Relaxed structures: SrMg5Pd2

In SrMg5Pd2, a fraction x of the Mg atoms was replaced by In. Every composition used one cell of 8 atoms with 5 of these sites, and the atoms and the lattice relaxed.

SrMg5Pd2 (Immm), relaxed in optPBE-vdW (VASP):
{"group": "Immm", "cell": {"a": 4.326, "b": 8.211, "c": 10.453}, "sites": [["Mg", "2d", 0, 0.5, 0], ["Mg", "8l", 0, 0.1855, 0.3376], ["Pd", "4j", 0, 0.5, 0.2515], ["Sr", "2a", 0, 0, 0]]}

SrMg5Pd2 (Immm), relaxed in r2SCAN+D3(BJ) (our DFT code):
{"group": "Immm", "cell": {"a": 4.285, "b": 8.121, "c": 10.271}, "sites": [["Mg", "2d", 0, 0.5, 0], ["Mg", "8l", 0, 0.1845, 0.3366], ["Pd", "4j", 0, 0.5, 0.2525], ["Sr", "2a", 0, 0, 0]]}

SrMg5Pd2 (Immm), relaxed in HSE06 (our DFT code):
{"group": "Immm", "cell": {"a": 4.259, "b": 8.243, "c": 10.581}, "sites": [["Mg", "2d", 0, 0.5, 0], ["Mg", "8l", 0, 0.1858, 0.3358], ["Pd", "4j", 0, 0.5, 0.2488], ["Sr", "2a", 0, 0, 0]]}

SrMg4InPd2 (Immm), relaxed in PBEsol (our DFT code):
{"group": "Immm", "cell": {"a": 4.152, "b": 8.112, "c": 10.645}, "sites": [["In", "2d", 0, 0.5, 0], ["Mg", "8l", 0, 0.1875, 0.3398], ["Pd", "4j", 0, 0.5, 0.2532], ["Sr", "2a", 0, 0, 0]]}

SrMg2In3Pd2 (Cm), relaxed in PBEsol (our DFT code):
{"group": "Cm", "cell": {"a": 13.088, "b": 4.253, "c": 8.127, "beta": 127.66}, "sites": [["In", "2a", 0.1469, 0.5, 0.8411], ["In", "2a", 0.1594, 0.5, 0.4687], ["In", "2a", 0.35, 0, 0.1583], ["Mg", "2a", 0.0014, 0, 0.4975], ["Mg", "2a", 0.3385, 0, 0.525], ["Pd", "2a", 0.249, 0, 0.7506], ["Pd", "2a", 0.2538, 0.5, 0.2514], ["Sr", "2a", 0.001, 0, 0.0073]]}

SrMg2In3Pd2 (Cm), relaxed in optPBE-vdW (VASP):
{"group": "Cm", "cell": {"a": 13.312, "b": 4.33, "c": 8.287, "beta": 127.89}, "sites": [["In", "2a", 0.1418, 0.5, 0.8392], ["In", "2a", 0.1596, 0.5, 0.4682], ["In", "2a", 0.3517, 0, 0.1587], ["Mg", "2a", 0.0026, 0, 0.4995], ["Mg", "2a", 0.338, 0, 0.5236], ["Pd", "2a", 0.2503, 0, 0.75], ["Pd", "2a", 0.256, 0.5, 0.2551], ["Sr", "2a", 0.4999, 0.5, 0.0056]]}

SrMg2In3Pd2 (Cm), relaxed in r2SCAN+D3(BJ) (our DFT code):
{"group": "Cm", "cell": {"a": 13.004, "b": 4.3, "c": 8.106, "beta": 127.76}, "sites": [["In", "2a", 0.1467, 0.5, 0.8403], ["In", "2a", 0.1598, 0.5, 0.4701], ["In", "2a", 0.35, 0, 0.1593], ["Mg", "2a", 0.0016, 0, 0.4978], ["Mg", "2a", 0.3378, 0, 0.5235], ["Pd", "2a", 0.249, 0, 0.7504], ["Pd", "2a", 0.2545, 0.5, 0.2524], ["Sr", "2a", 0.0006, 0, 0.0062]]}

SrMg2In3Pd2 (Cm), relaxed in HSE06 (our DFT code):
{"group": "Cm", "cell": {"a": 13.055, "b": 4.37, "c": 8.202, "beta": 127.93}, "sites": [["In", "2a", 0.1509, 0.5, 0.8427], ["In", "2a", 0.1606, 0.5, 0.4719], ["In", "2a", 0.3475, 0, 0.1578], ["Mg", "2a", 0.0013, 0, 0.4975], ["Mg", "2a", 0.3364, 0, 0.5213], ["Pd", "2a", 0.2484, 0, 0.7495], ["Pd", "2a", 0.2541, 0.5, 0.2527], ["Sr", "2a", 0.0008, 0, 0.0065]]}

SrMgIn4Pd2 (Immm), relaxed in PBEsol (our DFT code):
{"group": "Immm", "cell": {"a": 4.268, "b": 8.039, "c": 10.51}, "sites": [["In", "8l", 0, 0.193, 0.3482], ["Mg", "2d", 0, 0.5, 0], ["Pd", "4j", 0, 0.5, 0.2442], ["Sr", "2a", 0, 0, 0]]}

SrIn5Pd2 (Immm), relaxed in r2SCAN+D3(BJ) (our DFT code):
{"group": "Immm", "cell": {"a": 4.33, "b": 7.993, "c": 10.705}, "sites": [["In", "2d", 0, 0.5, 0], ["In", "8l", 0, 0.1946, 0.3481], ["Pd", "4j", 0, 0.5, 0.2446], ["Sr", "2a", 0, 0, 0]]}

SrIn5Pd2 (Immm), relaxed in HSE06 (our DFT code):
{"group": "Immm", "cell": {"a": 4.352, "b": 8.075, "c": 10.795}, "sites": [["In", "2d", 0, 0.5, 0], ["In", "8l", 0, 0.1944, 0.3471], ["Pd", "4j", 0, 0.5, 0.2438], ["Sr", "2a", 0, 0, 0]]}
